Relaxed structures: Al2PSb

In Al2PSb, one Al atom in 18 (site 6 of 6) was replaced by Si, Ge or Sn. All runs used one cell of 36 atoms, in which the atoms and the lattice relaxed.

Al2PSb (Cm), relaxed in r2SCAN:
{"group": "Cm", "cell": {"a": 13.636, "b": 4.115, "c": 11.635, "beta": 115.13}, "sites": [["Al", "2a", 0.1638, 0.5, 0.8508], ["Al", "2a", 0.1833, 0.5, 0.3501], ["Al", "2a", 0.3361, 0, 0.1446], ["Al", "2a", 0.3441, 0, 0.6694], ["Al", "2a", 0.4854, 0.5, 0.9828], ["Al", "2a", 0.4881, 0.5, 0.504], ["P", "2a", 0.3327, 0.5, 0.0335], ["P", "2a", 0.3366, 0.5, 0.5529], ["P", "2a", 0.4962, 0, 0.8746], ["Sb", "2a", 0.1674, 0, 0.201], ["Sb", "2a", 0.168, 0, 0.7146], ["Sb", "2a", 0.4983, 0, 0.3716]]}

Al2PSb (Cm), relaxed in PBEsol:
{"group": "Cm", "cell": {"a": 13.593, "b": 4.105, "c": 11.599, "beta": 115.1}, "sites": [["Al", "2a", 0.1636, 0.5, 0.851], ["Al", "2a", 0.1837, 0.5, 0.3503], ["Al", "2a", 0.3361, 0, 0.1441], ["Al", "2a", 0.3444, 0, 0.6696], ["Al", "2a", 0.4851, 0.5, 0.9825], ["Al", "2a", 0.4879, 0.5, 0.5039], ["P", "2a", 0.3327, 0.5, 0.0335], ["P", "2a", 0.3366, 0.5, 0.5536], ["P", "2a", 0.4962, 0, 0.875], ["Sb", "2a", 0.1672, 0, 0.2007], ["Sb", "2a", 0.1681, 0, 0.7146], ["Sb", "2a", 0.4983, 0, 0.3713]]}

Si substituting for Al (site 6 of 6) in Al2PSb (Cm), 1 in 18, relaxed in r2SCAN:
36
Lattice="6.7728 -6.179 0.004 6.7728 6.179 0.004 -4.9195 0 10.4881" pbc="T T T"
P 11.044 0 0.302
P 4.365 -2.041 0.358
P 4.365 2.041 0.358
Al 3.833 -4.092 1.491
Al 3.83 0 1.509
Al 3.833 4.092 1.491
Sb 8.049 -2.064 2.124
Sb 1.247 0 2.1
Sb 8.049 2.064 2.124
Al 0.757 -2.055 3.676
Al 7.536 0 3.681
Al 0.757 2.055 3.676
Sb 4.913 -4.123 3.895
Sb 4.907 0 3.903
Sb 4.913 4.123 3.895
Al 4.105 -2.058 5.278
Al 10.916 0 5.299
Al 4.105 2.058 5.278
P 1.815 -2.071 5.818
P 8.615 0 5.816
P 1.815 2.071 5.818
Al 1.389 -4.138 7.028
Al 1.413 0 7.01
Al 1.389 4.138 7.028
Sb 5.512 -2.055 7.529
Sb -1.204 0 7.504
Sb 5.512 2.055 7.529
Si 4.828 0 8.897
Al 4.796 -4.143 8.963
Al 4.796 4.143 8.963
P 2.41 -4.129 9.186
P 2.516 0 9.174
P 2.41 4.129 9.186
Al 1.776 -2.073 10.309
Al 8.493 0 10.288
Al 1.776 2.073 10.309

Si substituting for Al (site 6 of 6) in Al2PSb (Cm), 1 in 18, relaxed in PBEsol:
36
Lattice="6.7472 -6.1643 0.0064 6.7472 6.1643 0.0064 -4.8971 0 10.4555" pbc="T T T"
P 10.997 0 0.305
P 4.353 -2.033 0.359
P 4.353 2.033 0.359
Al 3.824 -4.081 1.482
Al 3.816 0 1.502
Al 3.824 4.081 1.482
Sb 8.019 -2.061 2.117
Sb 1.238 0 2.088
Sb 8.019 2.061 2.117
Al 0.763 -2.049 3.668
Al 7.516 0 3.674
Al 0.763 2.049 3.668
Sb 4.897 -4.115 3.881
Sb 4.89 0 3.89
Sb 4.897 4.115 3.881
Al 4.088 -2.055 5.262
Al 10.876 0 5.288
Al 4.088 2.055 5.262
P 1.803 -2.067 5.811
P 8.58 0 5.809
P 1.803 2.067 5.811
Al 1.388 -4.129 7.01
Al 1.419 0 6.994
Al 1.388 4.129 7.01
Sb 5.493 -2.055 7.509
Sb -1.191 0 7.482
Sb 5.493 2.055 7.509
Al 4.776 -4.136 8.944
Si 4.813 0 8.868
Al 4.776 4.136 8.944
P 2.4 -4.12 9.165
P 2.513 0 9.151
P 2.4 4.12 9.165
Al 1.775 -2.064 10.274
Al 8.455 0 10.256
Al 1.775 2.064 10.274

Si substituting for Al (site 6 of 6) in Al2PSb (Cm), 1 in 18, relaxed in HSE06:
36
Lattice="6.7798 -6.1772 0.0165 6.7798 6.1772 0.0165 -4.9051 0 10.4451" pbc="T T T"
P 11.064 0 0.324
P 4.374 -2.04 0.361
P 4.374 2.04 0.361
Al 3.843 -4.093 1.495
Al 3.843 0 1.511
Al 3.843 4.093 1.495
Sb 8.066 -2.065 2.13
Sb 1.263 0 2.096
Sb 8.066 2.065 2.13
Al 0.764 -2.055 3.666
Al 7.552 0 3.681
Al 0.764 2.055 3.666
Sb 4.926 -4.12 3.894
Sb 4.925 0 3.899
Sb 4.926 4.12 3.894
Al 4.117 -2.053 5.271
Al 10.931 0 5.3
Al 4.117 2.053 5.271
P 1.826 -2.069 5.804
P 8.631 0 5.812
P 1.826 2.069 5.804
Al 1.397 -4.138 7.008
Al 1.424 0 6.993
Al 1.397 4.138 7.008
Sb 5.529 -2.052 7.512
Sb -1.196 0 7.473
Sb 5.529 2.052 7.512
Al 4.816 -4.14 8.943
Si 4.847 0 8.88
Al 4.816 4.14 8.943
P 2.526 0 9.147
P 2.429 -4.128 9.161
P 2.429 4.128 9.161
Al 1.799 -2.069 10.279
Al 8.52 0 10.276
Al 1.799 2.069 10.279

Ge substituting for Al (site 6 of 6) in Al2PSb (Cm), 1 in 18, relaxed in r2SCAN:
36
Lattice="6.8565 -6.1599 0.0193 6.8565 6.1599 0.0193 -4.9566 0 10.5026" pbc="T T T"
P 4.398 -2.057 0.372
P 11.31 0 0.42
P 4.398 2.057 0.372
Al 3.895 -4.105 1.544
Al 3.899 0 1.539
Al 3.895 4.105 1.544
Sb 8.16 -2.049 2.121
Sb 1.318 0 2.128
Sb 8.16 2.049 2.121
Al 0.776 -2.063 3.681
Al 7.633 0 3.696
Al 0.776 2.063 3.681
Sb 4.999 -4.104 3.932
Sb 5.008 0 3.918
Sb 4.999 4.104 3.932
Al 4.178 -2.038 5.31
Al 11.035 0 5.329
Al 4.178 2.038 5.31
P 1.868 -2.056 5.818
P 8.726 0 5.829
P 1.868 2.056 5.818
Al 1.419 -4.118 7.044
Al 1.37 0 7.025
Al 1.419 4.118 7.044
Sb 5.638 -2.077 7.511
Sb -1.256 0 7.501
Sb 5.638 2.077 7.511
Al 4.878 -4.108 8.984
Ge 4.897 0 8.969
Al 4.878 4.108 8.984
P 2.473 -4.105 9.206
P 2.385 0 9.181
P 2.473 4.105 9.206
Al 1.77 -2.053 10.336
Al 1.77 2.053 10.336
Al 8.668 0 10.37

Ge substituting for Al (site 6 of 6) in Al2PSb (Cm), 1 in 18, relaxed in PBEsol:
36
Lattice="6.7924 -6.1574 0.01 6.7924 6.1574 0.01 -4.9245 0 10.4826" pbc="T T T"
P 4.368 -2.047 0.367
P 11.135 0 0.375
P 4.368 2.047 0.367
Al 3.852 -4.092 1.517
Al 3.852 0 1.519
Al 3.852 4.092 1.517
Sb 8.075 -2.056 2.119
Sb 1.274 0 2.109
Sb 8.075 2.056 2.119
Al 0.768 -2.053 3.68
Al 7.568 0 3.683
Al 0.768 2.053 3.68
Sb 4.94 -4.113 3.905
Sb 4.944 0 3.899
Sb 4.94 4.113 3.905
Al 4.124 -2.047 5.274
Al 10.933 0 5.307
Al 4.124 2.047 5.274
P 1.834 -2.057 5.816
P 8.633 0 5.82
P 1.834 2.057 5.816
Al 1.405 -4.117 7.027
Al 1.394 0 7.011
Al 1.405 4.117 7.027
Sb 5.562 -2.104 7.485
Sb -1.223 0 7.493
Sb 5.562 2.104 7.485
Ge 4.852 0 8.887
Al 4.813 -4.125 8.97
Al 4.813 4.125 8.97
P 2.427 -4.11 9.189
P 2.429 0 9.174
P 2.427 4.11 9.189
Al 1.765 -2.059 10.31
Al 8.539 0 10.314
Al 1.765 2.059 10.31

Sn substituting for Al (site 6 of 6) in Al2PSb (Cm), 1 in 18, relaxed in r2SCAN:
36
Lattice="6.8498 -6.1809 0.0006 6.8498 6.1809 0.0006 -4.9808 0 10.5646" pbc="T T T"
P 4.379 -2.065 0.374
P 4.379 2.065 0.374
P 11.318 0 0.467
Al 3.885 0 1.537
Al 3.875 -4.102 1.561
Al 3.875 4.102 1.561
Sb 8.137 -2.054 2.12
Sb 1.304 0 2.14
Sb 8.137 2.054 2.12
Al 0.768 -2.067 3.697
Al 7.623 0 3.699
Al 0.768 2.067 3.697
Sb 4.986 -4.128 3.938
Sb 4.994 0 3.921
Sb 4.986 4.128 3.938
Al 4.158 -2.054 5.285
Al 11.014 0 5.326
Al 4.158 2.054 5.285
P 1.863 -2.058 5.834
P 8.708 0 5.837
P 1.863 2.058 5.834
Al 1.343 0 7.032
Al 1.436 -4.123 7.059
Al 1.436 4.123 7.059
Sb 5.644 -2.193 7.464
Sb 5.644 2.193 7.464
Sb -1.275 0 7.55
Al 4.84 -4.143 9.026
Sn 4.863 0 8.953
Al 4.84 4.143 9.026
P 2.438 -4.117 9.245
P 2.289 0 9.244
P 2.438 4.117 9.245
Al 1.725 -2.083 10.4
Al 8.642 0 10.39
Al 1.725 2.083 10.4

Sn substituting for Al (site 6 of 6) in Al2PSb (Cm), 1 in 18, relaxed in PBEsol:
36
Lattice="6.8144 -6.175 0.0047 6.8144 6.175 0.0047 -4.9486 0 10.5176" pbc="T T T"
P 4.359 -2.06 0.378
P 4.359 2.06 0.378
P 11.246 0 0.464
Al 3.858 -4.096 1.546
Al 3.868 0 1.525
Al 3.858 4.096 1.546
Sb 8.093 -2.054 2.115
Sb 1.292 0 2.128
Sb 8.093 2.054 2.115
Al 0.773 -2.065 3.686
Al 7.596 0 3.69
Al 0.773 2.065 3.686
Sb 4.962 -4.127 3.919
Sb 4.972 0 3.904
Sb 4.962 4.127 3.919
Al 4.134 -2.053 5.259
Al 10.96 0 5.314
Al 4.134 2.053 5.259
P 1.849 -2.056 5.823
P 8.659 0 5.829
P 1.849 2.056 5.823
Al 1.44 -4.12 7.033
Al 1.349 0 7.007
Al 1.44 4.12 7.033
Sb 5.618 -2.204 7.435
Sb 5.618 2.204 7.435
Sb -1.26 0 7.524
Sn 4.851 0 8.9
Al 4.812 -4.144 9.002
Al 4.812 4.144 9.002
P 2.424 -4.115 9.216
P 2.301 0 9.211
P 2.424 4.115 9.216
Al 8.598 0 10.346
Al 1.727 -2.081 10.352
Al 1.727 2.081 10.352

Sn substituting for Al (site 6 of 6) in Al2PSb (Cm), 1 in 18, relaxed in HSE06:
36
Lattice="6.8478 -6.2036 0.0328 6.8478 6.2036 0.0328 -4.9296 0 10.4567" pbc="T T T"
P 4.382 -2.072 0.391
P 4.382 2.072 0.391
P 11.327 0 0.517
Al 3.905 0 1.536
Al 3.887 -4.117 1.556
Al 3.887 4.117 1.556
Sb 8.148 -2.06 2.133
Sb 1.328 0 2.127
Sb 8.148 2.06 2.133
Al 0.787 -2.077 3.666
Al 7.642 0 3.703
Al 0.787 2.077 3.666
Sb 5.001 -4.139 3.929
Sb 5.016 0 3.914
Sb 5.001 4.139 3.929
Al 4.178 -2.058 5.266
Al 11.037 0 5.338
Al 4.178 2.058 5.266
P 1.881 -2.066 5.804
P 8.729 0 5.837
P 1.881 2.066 5.804
Al 1.463 -4.139 7.01
Al 1.372 0 6.984
Al 1.463 4.139 7.01
Sb 5.666 -2.193 7.441
Sb 5.666 2.193 7.441
Sb -1.244 0 7.488
Sn 4.9 0 8.923
Al 4.876 -4.159 8.982
Al 4.876 4.159 8.982
P 2.477 -4.135 9.185
P 2.334 0 9.178
P 2.477 4.135 9.185
Al 1.776 -2.091 10.314
Al 8.702 0 10.349
Al 1.776 2.091 10.314
